Relaxed structures: Pd5Au

One point defect at a time was put into Pd5Au: Pd vacancy (site 3 of 3); Au-on-Pd antisite (site 3 of 3); C interstitial. The perfect cell has 36 atoms. Its lattice was held, and the atoms relaxed.

A neutral Pd vacancy (site 3 of 3) in Pd5Au (C2/m), 36-atom cell, relaxed in r2SCAN:
35
Lattice="0 8.3575 0 -7.2436 -4.1787 0.0039 -0.8015 -4.1787 9.1243" pbc="T T T"
Pd -4.834 -2.774 0.01
Pd -7.242 -1.402 0.006
Pd -2.418 -1.4 0.017
Pd -4.85 0.011 0.035
Pd -7.226 1.416 0.029
Pd -2.422 1.404 0.009
Pd -4.832 2.753 0.036
Pd -7.238 4.175 0.007
Pd -2.41 4.178 0.016
Pd -3.219 -2.787 2.291
Pd -5.633 -1.378 2.284
Au -3.279 0.035 2.285
Pd -0.803 1.391 2.273
Pd -3.232 2.781 2.283
Au -5.633 4.116 2.284
Au -0.744 4.214 2.279
Pd -0.791 6.96 2.281
Pd -6.416 0.011 4.533
Pd -1.613 -0.001 4.548
Pd -4.04 1.416 4.539
Pd -6.434 2.753 4.531
Pd -1.605 2.779 4.547
Pd -6.432 -2.774 4.558
Pd -1.601 -2.774 4.556
Pd -4.024 -1.402 4.562
Pd -4.028 4.175 4.561
Au -7.242 -4.18 6.848
Pd -2.412 -1.392 6.844
Au -4.826 -0.001 6.844
Pd -7.238 1.388 6.829
Pd -2.412 1.392 6.844
Pd -4.829 2.786 6.838
Au -2.412 4.177 6.844
Pd -4.829 -2.791 6.863
Pd -7.238 -1.393 6.854

A neutral Pd vacancy (site 3 of 3) in Pd5Au (C2/m), 36-atom cell, relaxed in PBEsol:
35
Lattice="0 8.2901 0 -7.1816 -4.145 0.002 -0.7923 -4.145 9.0349" pbc="T T T"
Pd -4.793 -2.752 0.01
Pd -7.18 -1.39 0.005
Pd -2.397 -1.389 0.017
Pd -4.807 0.011 0.031
Pd -7.165 1.403 0.024
Pd -2.402 1.394 0.007
Pd -4.792 2.731 0.034
Pd -7.177 4.14 0.005
Pd -2.389 4.145 0.016
Pd -3.191 -2.765 2.268
Pd -5.584 -1.366 2.26
Au -3.248 0.034 2.262
Pd -0.796 1.38 2.251
Pd -3.203 2.759 2.261
Au -5.584 4.086 2.26
Au -0.739 4.179 2.257
Pd -0.783 6.904 2.258
Pd -6.376 -2.752 4.511
Pd -1.585 -2.751 4.511
Pd -3.989 -1.39 4.516
Pd -6.361 0.011 4.49
Pd -1.598 0 4.503
Pd -4.003 1.403 4.496
Pd -6.377 2.731 4.486
Pd -1.59 2.756 4.502
Pd -3.992 4.14 4.515
Au -7.177 -4.147 6.778
Pd -4.786 -2.768 6.792
Pd -7.175 -1.382 6.784
Pd -2.39 -1.38 6.777
Au -4.783 -0.002 6.778
Pd -7.175 1.377 6.763
Pd -2.39 1.38 6.777
Pd -4.786 2.763 6.771
Au -2.39 4.143 6.777

A neutral Au-on-Pd antisite (site 3 of 3) in Pd5Au (C2/m), 36-atom cell, relaxed in r2SCAN:
36
Lattice="0 8.3575 0 -7.2436 -4.1787 0.0039 -0.8015 -4.1787 9.1243" pbc="T T T"
Pd -0.002 0.001 0
Pd -0.001 2.77 0
Au -5.633 -4.159 2.284
Pd -5.633 -1.398 2.284
Pd -0.81 -1.387 2.282
Au -3.203 -0.009 2.282
Au -5.633 1.393 2.284
Pd -0.804 1.391 2.283
Pd -3.213 2.792 2.282
Au -0.82 4.17 2.283
Pd -3.218 5.57 2.281
Pd -6.441 -5.575 4.579
Pd -4.02 -4.177 4.564
Pd -6.438 -2.77 4.571
Pd -1.609 -2.771 4.566
Pd -4.021 -1.409 4.564
Pd -6.443 -0.008 4.578
Pd -1.606 -0.001 4.566
Pd -4.011 1.406 4.575
Pd -1.609 2.77 4.566
Au -2.412 -4.179 6.844
Pd -4.826 -2.789 6.845
Pd -2.412 -1.391 6.844
Au -4.826 0 6.841
Pd -7.242 1.39 6.847
Pd -2.412 1.39 6.844
Pd -4.825 2.787 6.84
Au -7.242 -4.179 6.851
Pd -7.243 -1.392 6.852
Pd -5.63 -6.949 9.121
Pd -5.624 -4.187 9.114
Pd -3.215 -2.771 9.123
Pd -5.627 -1.397 9.114
Pd -3.218 -0.001 9.122
Pd -0.813 1.406 9.113
Pd -3.215 2.77 9.122

A neutral Au-on-Pd antisite (site 3 of 3) in Pd5Au (C2/m), 36-atom cell, relaxed in PBEsol:
36
Lattice="0 8.2901 0 -7.1816 -4.145 0.002 -0.7923 -4.145 9.0349" pbc="T T T"
Pd -0.002 0.001 0
Pd -0.001 2.748 0
Au -5.584 -4.127 2.26
Pd -5.584 -1.387 2.26
Pd -0.803 -1.375 2.26
Au -3.176 -0.008 2.258
Au -5.584 1.38 2.26
Pd -0.797 1.38 2.261
Pd -3.184 2.77 2.259
Au -0.811 4.137 2.26
Pd -3.19 5.525 2.257
Pd -6.385 -5.531 4.532
Pd -3.985 -4.144 4.519
Pd -6.382 -2.748 4.524
Pd -1.594 -2.749 4.52
Pd -3.986 -1.397 4.518
Pd -6.387 -0.008 4.532
Pd -1.592 0 4.521
Pd -3.976 1.394 4.529
Pd -1.594 2.748 4.521
Au -7.178 -4.145 6.782
Au -2.39 -4.145 6.777
Pd -4.783 -2.766 6.776
Pd -7.179 -1.38 6.783
Pd -2.39 -1.379 6.777
Au -4.782 0 6.774
Pd -7.178 1.379 6.779
Pd -2.39 1.379 6.777
Pd -4.782 2.765 6.773
Pd -5.579 -6.893 9.031
Pd -5.574 -4.153 9.023
Pd -3.185 -2.749 9.033
Pd -5.576 -1.386 9.023
Pd -3.188 0 9.033
Pd -0.803 1.394 9.024
Pd -3.185 2.748 9.033

A neutral C interstitial in Pd5Au (C2/m), 36-atom cell, relaxed in r2SCAN:
37
Lattice="0 8.3575 0 -7.2436 -4.1787 0.0039 -0.8015 -4.1787 9.1243" pbc="T T T"
Pd -2.41 1.402 0.01
Pd -2.408 4.179 0.004
Pd -2.41 6.955 0.01
Au -5.536 4.179 2.203
Pd -5.615 -1.375 2.259
Au -3.235 0 2.276
Pd -5.615 1.375 2.259
Pd -0.795 1.401 2.263
Pd -3.195 2.782 2.283
Au -0.794 4.179 2.284
Pd -3.195 5.575 2.283
Pd -0.795 6.957 2.263
C -7.367 -4.179 3.526
Pd -6.43 -2.765 4.569
Pd -1.627 -2.798 4.585
Pd -4.043 -1.419 4.558
Pd -6.441 0 4.557
Pd -1.708 0 4.637
Pd -4.043 1.419 4.558
Pd -6.43 2.765 4.569
Pd -1.627 2.798 4.585
Pd -4.001 4.179 4.568
Pd -4.825 -5.568 6.836
Pd -4.825 -2.79 6.836
Pd -7.241 -1.389 6.84
Au -4.823 0 6.831
Pd -7.241 1.389 6.84
Au -7.245 -4.179 6.876
Au -2.419 -4.179 6.865
Pd -2.423 -1.405 6.874
Pd -2.423 1.405 6.874
Pd -5.61 -6.939 9.096
Pd -8.035 -5.585 9.127
Pd -5.614 -4.179 9.107
Pd -8.035 -2.772 9.127
Pd -5.61 -1.419 9.096
Pd -8.03 0 9.095

A neutral C interstitial in Pd5Au (C2/m), 36-atom cell, relaxed in PBEsol:
37
Lattice="0 8.2901 0 -7.1816 -4.145 0.002 -0.7923 -4.145 9.0349" pbc="T T T"
Pd -2.392 1.391 0.005
Pd -2.389 4.145 0.004
Pd -2.392 6.899 0.005
Pd -5.568 -1.364 2.239
Pd -5.568 1.364 2.239
Pd -0.795 1.396 2.235
Au -5.498 4.145 2.19
Pd -0.795 6.894 2.235
Au -3.206 0 2.253
Pd -3.172 2.761 2.26
Au -0.788 4.145 2.262
Pd -3.172 5.529 2.26
C -7.277 -4.145 3.47
Pd -1.609 -2.774 4.538
Pd -6.369 -2.735 4.531
Pd -4.001 -1.405 4.513
Pd -6.384 0 4.512
Pd -4.001 1.405 4.513
Pd -6.369 2.735 4.531
Pd -1.609 2.774 4.538
Pd -3.964 4.145 4.523
Pd -1.682 0 4.585
Pd -4.781 -5.522 6.772
Au -7.181 -4.145 6.805
Au -2.395 -4.145 6.793
Pd -4.781 -2.768 6.772
Pd -7.177 -1.377 6.775
Pd -2.4 -1.392 6.802
Au -4.78 0 6.765
Pd -7.177 1.377 6.775
Pd -2.4 1.392 6.802
Pd -5.564 -6.885 9.01
Pd -7.966 -5.539 9.034
Pd -5.568 -4.145 9.021
Pd -7.966 -2.751 9.034
Pd -5.564 -1.405 9.01
Pd -7.963 0 9.005
